Relaxed structures: Y2Pd3RhGe4

In Y2Pd3RhGe4, one Pd atom in 9 (4-fold site) was replaced by Co, Ni or In. All runs used one cell of 30 atoms, in which the atoms and the lattice relaxed.

Y2Pd3RhGe4 (C222), relaxed in HISS:
{"group": "C222", "cell": {"a": 5.706, "b": 5.71, "c": 10.886}, "sites": [["Ge", "2c", 0, 0.5, 0.5], ["Ge", "2d", 0, 0, 0.5], ["Ge", "4k", 0.25, 0.25, 0.868], ["Pd", "2b", 0, 0.5, 0], ["Pd", "4k", 0.25, 0.25, 0.6443], ["Rh", "2a", 0, 0, 0], ["Y", "4k", 0.25, 0.25, 0.2443]]}

Co substituting for Pd (4-fold site) in Y2Pd3RhGe4 (C222), 1 in 9, relaxed in r2SCAN:
{"group": "C222", "cell": {"a": 5.794, "b": 17.379, "c": 10.626}, "sites": [["Co", "2b", 0, 0.5, 0], ["Ge", "2c", 0, 0.5, 0.5], ["Ge", "2d", 0, 0, 0.5], ["Ge", "4h", 0, 0.1665, 0.5], ["Ge", "4h", 0, 0.3338, 0.5], ["Ge", "4k", 0.25, 0.25, 0.8686], ["Ge", "8l", 0.2347, 0.4215, 0.1275], ["Pd", "4g", 0, 0.1653, 0], ["Pd", "4k", 0.25, 0.25, 0.6409], ["Pd", "8l", 0.2496, 0.0836, 0.3571], ["Rh", "2a", 0, 0, 0], ["Rh", "4g", 0, 0.3333, 0], ["Y", "4k", 0.25, 0.25, 0.2457], ["Y", "8l", 0.2485, 0.0827, 0.7561]]}

Co substituting for Pd (4-fold site) in Y2Pd3RhGe4 (C222), 1 in 9, relaxed in PBEsol (doubtful: it relaxed to a cell whose proportions differ from the given one's by over 8%):
{"group": "C222", "cell": {"a": 5.727, "b": 17.179, "c": 10.656}, "sites": [["Co", "2b", 0, 0.5, 0], ["Ge", "2c", 0, 0.5, 0.5], ["Ge", "2d", 0, 0, 0.5], ["Ge", "4h", 0, 0.1664, 0.5], ["Ge", "4h", 0, 0.3338, 0.5], ["Ge", "4k", 0.25, 0.25, 0.8678], ["Ge", "8l", 0.235, 0.4215, 0.1283], ["Pd", "4g", 0, 0.1653, 0], ["Pd", "4k", 0.25, 0.25, 0.642], ["Pd", "8l", 0.25, 0.0836, 0.356], ["Rh", "2a", 0, 0, 0], ["Rh", "4g", 0, 0.3333, 0], ["Y", "4k", 0.25, 0.25, 0.2436], ["Y", "8l", 0.2475, 0.0829, 0.7575]]}

Co substituting for Pd (4-fold site) in Y2Pd3RhGe4 (C222), 1 in 9, relaxed in HSE06:
{"group": "C222", "cell": {"a": 5.775, "b": 17.319, "c": 10.633}, "sites": [["Co", "2b", 0, 0.5, 0], ["Ge", "2c", 0, 0.5, 0.5], ["Ge", "2d", 0, 0, 0.5], ["Ge", "4h", 0, 0.1663, 0.5], ["Ge", "4h", 0, 0.334, 0.5], ["Ge", "4k", 0.25, 0.25, 0.8687], ["Ge", "8l", 0.235, 0.4215, 0.1264], ["Pd", "4g", 0, 0.1657, 0], ["Pd", "4k", 0.25, 0.25, 0.6411], ["Pd", "8l", 0.2491, 0.0837, 0.3562], ["Rh", "2a", 0, 0, 0], ["Rh", "4g", 0, 0.3332, 0], ["Y", "4k", 0.25, 0.25, 0.2468], ["Y", "8l", 0.2495, 0.0823, 0.7576]]}

Co substituting for Pd (4-fold site) in Y2Pd3RhGe4 (C222), 1 in 9, relaxed in HISS:
{"group": "C222", "cell": {"a": 5.742, "b": 17.224, "c": 10.651}, "sites": [["Co", "2b", 0, 0.5, 0], ["Ge", "2c", 0, 0.5, 0.5], ["Ge", "2d", 0, 0, 0.5], ["Ge", "4h", 0, 0.1661, 0.5], ["Ge", "4h", 0, 0.3341, 0.5], ["Ge", "4k", 0.25, 0.25, 0.8687], ["Ge", "8l", 0.235, 0.4215, 0.1258], ["Pd", "4g", 0, 0.1657, 0], ["Pd", "4k", 0.25, 0.25, 0.6417], ["Pd", "8l", 0.2492, 0.0836, 0.3552], ["Rh", "2a", 0, 0, 0], ["Rh", "4g", 0, 0.3331, 0], ["Y", "4k", 0.25, 0.25, 0.2466], ["Y", "8l", 0.2494, 0.0822, 0.7585]]}

Ni substituting for Pd (4-fold site) in Y2Pd3RhGe4 (C222), 1 in 9, relaxed in r2SCAN:
{"group": "C222", "cell": {"a": 5.839, "b": 17.541, "c": 10.475}, "sites": [["Ge", "2c", 0, 0.5, 0.5], ["Ge", "2d", 0, 0, 0.5], ["Ge", "4h", 0, 0.1661, 0.5], ["Ge", "4h", 0, 0.3342, 0.5], ["Ge", "4k", 0.25, 0.25, 0.8686], ["Ge", "8l", 0.2369, 0.4206, 0.127], ["Ni", "2b", 0, 0.5, 0], ["Pd", "4g", 0, 0.1649, 0], ["Pd", "4k", 0.25, 0.25, 0.6375], ["Pd", "8l", 0.2495, 0.0834, 0.3593], ["Rh", "2a", 0, 0, 0], ["Rh", "4g", 0, 0.3326, 0], ["Y", "4k", 0.25, 0.25, 0.2467], ["Y", "8l", 0.2484, 0.0828, 0.7561]]}

Ni substituting for Pd (4-fold site) in Y2Pd3RhGe4 (C222), 1 in 9, relaxed in PBEsol (doubtful: it relaxed to a cell whose proportions differ from the given one's by over 8%):
{"group": "C222", "cell": {"a": 5.709, "b": 17.111, "c": 10.74}, "sites": [["Ge", "2c", 0, 0.5, 0.5], ["Ge", "2d", 0, 0, 0.5], ["Ge", "4h", 0, 0.1664, 0.5], ["Ge", "4h", 0, 0.3338, 0.5], ["Ge", "4k", 0.25, 0.25, 0.8673], ["Ge", "8l", 0.2385, 0.4205, 0.1299], ["Ni", "2b", 0, 0.5, 0], ["Pd", "4g", 0, 0.1655, 0], ["Pd", "4k", 0.25, 0.25, 0.6427], ["Pd", "8l", 0.25, 0.0835, 0.3555], ["Rh", "2a", 0, 0, 0], ["Rh", "4g", 0, 0.3338, 0], ["Y", "4k", 0.25, 0.25, 0.243], ["Y", "8l", 0.2474, 0.0832, 0.7579]]}

Ni substituting for Pd (4-fold site) in Y2Pd3RhGe4 (C222), 1 in 9, relaxed in HSE06:
{"group": "C222", "cell": {"a": 5.715, "b": 17.109, "c": 10.872}, "sites": [["Ge", "2c", 0, 0.5, 0.5], ["Ge", "2d", 0, 0, 0.5], ["Ge", "4h", 0, 0.1666, 0.5], ["Ge", "4h", 0, 0.3336, 0.5], ["Ge", "4k", 0.25, 0.25, 0.8686], ["Ge", "8l", 0.2394, 0.4203, 0.1292], ["Ni", "2b", 0, 0.5, 0], ["Pd", "4g", 0, 0.1657, 0], ["Pd", "4k", 0.25, 0.25, 0.6446], ["Pd", "8l", 0.2498, 0.0836, 0.3542], ["Rh", "2a", 0, 0, 0], ["Rh", "4g", 0, 0.3345, 0], ["Y", "4k", 0.25, 0.25, 0.2434], ["Y", "8l", 0.2478, 0.0831, 0.7573]]}

Ni substituting for Pd (4-fold site) in Y2Pd3RhGe4 (C222), 1 in 9, relaxed in HISS (doubtful: this method may have relaxed the cell to another structure than the given one):
{"group": "C222", "cell": {"a": 5.765, "b": 17.703, "c": 10.371}, "sites": [["Ge", "2c", 0, 0.5, 0.5], ["Ge", "2d", 0, 0, 0.5], ["Ge", "4h", 0, 0.163, 0.5], ["Ge", "4h", 0, 0.3376, 0.5], ["Ge", "4k", 0.25, 0.25, 0.8645], ["Ge", "8l", 0.2289, 0.419, 0.1205], ["Ni", "2b", 0, 0.5, 0], ["Pd", "4g", 0, 0.1639, 0], ["Pd", "4k", 0.25, 0.25, 0.6305], ["Pd", "8l", 0.2484, 0.0821, 0.3552], ["Rh", "2a", 0, 0, 0], ["Rh", "4g", 0, 0.3258, 0], ["Y", "4k", 0.25, 0.25, 0.2529], ["Y", "8l", 0.2478, 0.0821, 0.7598]]}

In substituting for Pd (4-fold site) in Y2Pd3RhGe4 (C222), 1 in 9, relaxed in r2SCAN:
{"group": "C222", "cell": {"a": 5.8, "b": 17.514, "c": 10.812}, "sites": [["Ge", "2c", 0, 0.5, 0.5], ["Ge", "2d", 0, 0, 0.5], ["Ge", "4h", 0, 0.1694, 0.5], ["Ge", "4h", 0, 0.3306, 0.5], ["Ge", "4k", 0.25, 0.25, 0.871], ["Ge", "8l", 0.2351, 0.087, 0.1418], ["In", "2b", 0, 0.5, 0], ["Pd", "4g", 0, 0.1656, 0], ["Pd", "4k", 0.25, 0.25, 0.6452], ["Pd", "8l", 0.2497, 0.4155, 0.3654], ["Rh", "2a", 0, 0, 0], ["Rh", "4g", 0, 0.3345, 0], ["Y", "4k", 0.25, 0.25, 0.2418], ["Y", "8l", 0.248, 0.4166, 0.7488]]}

In substituting for Pd (4-fold site) in Y2Pd3RhGe4 (C222), 1 in 9, relaxed in PBEsol (doubtful: it relaxed to a cell whose proportions differ from the given one's by over 8%):
{"group": "C222", "cell": {"a": 5.745, "b": 17.307, "c": 10.816}, "sites": [["Ge", "2c", 0, 0.5, 0.5], ["Ge", "2d", 0, 0, 0.5], ["Ge", "4h", 0, 0.1688, 0.5], ["Ge", "4h", 0, 0.3311, 0.5], ["Ge", "4k", 0.25, 0.25, 0.8694], ["Ge", "8l", 0.2343, 0.0872, 0.142], ["In", "2b", 0, 0.5, 0], ["Pd", "4g", 0, 0.166, 0], ["Pd", "4k", 0.25, 0.25, 0.6451], ["Pd", "8l", 0.2498, 0.4158, 0.3639], ["Rh", "2a", 0, 0, 0], ["Rh", "4g", 0, 0.3347, 0], ["Y", "4k", 0.25, 0.25, 0.2412], ["Y", "8l", 0.2472, 0.4164, 0.7509]]}

In substituting for Pd (4-fold site) in Y2Pd3RhGe4 (C222), 1 in 9, relaxed in HSE06:
{"group": "C222", "cell": {"a": 5.76, "b": 17.351, "c": 10.913}, "sites": [["Ge", "2c", 0, 0.5, 0.5], ["Ge", "2d", 0, 0, 0.5], ["Ge", "4h", 0, 0.1693, 0.5], ["Ge", "4h", 0, 0.3307, 0.5], ["Ge", "4k", 0.25, 0.25, 0.8713], ["Ge", "8l", 0.2351, 0.0871, 0.1417], ["In", "2b", 0, 0.5, 0], ["Pd", "4g", 0, 0.1653, 0], ["Pd", "4k", 0.25, 0.25, 0.6471], ["Pd", "8l", 0.2498, 0.4157, 0.3634], ["Rh", "2a", 0, 0, 0], ["Rh", "4g", 0, 0.3343, 0], ["Y", "4k", 0.25, 0.25, 0.2411], ["Y", "8l", 0.2478, 0.4165, 0.7501]]}

In substituting for Pd (4-fold site) in Y2Pd3RhGe4 (C222), 1 in 9, relaxed in HISS:
{"group": "C222", "cell": {"a": 5.736, "b": 17.255, "c": 10.92}, "sites": [["Ge", "2c", 0, 0.5, 0.5], ["Ge", "2d", 0, 0, 0.5], ["Ge", "4h", 0, 0.1694, 0.5], ["Ge", "4h", 0, 0.3306, 0.5], ["Ge", "4k", 0.25, 0.25, 0.8715], ["Ge", "8l", 0.2359, 0.0869, 0.1415], ["In", "2b", 0, 0.5, 0], ["Pd", "4g", 0, 0.1651, 0], ["Pd", "4k", 0.25, 0.25, 0.6478], ["Pd", "8l", 0.2496, 0.4156, 0.3629], ["Rh", "2a", 0, 0, 0], ["Rh", "4g", 0, 0.3342, 0], ["Y", "4k", 0.25, 0.25, 0.2404], ["Y", "8l", 0.2483, 0.4165, 0.7505]]}
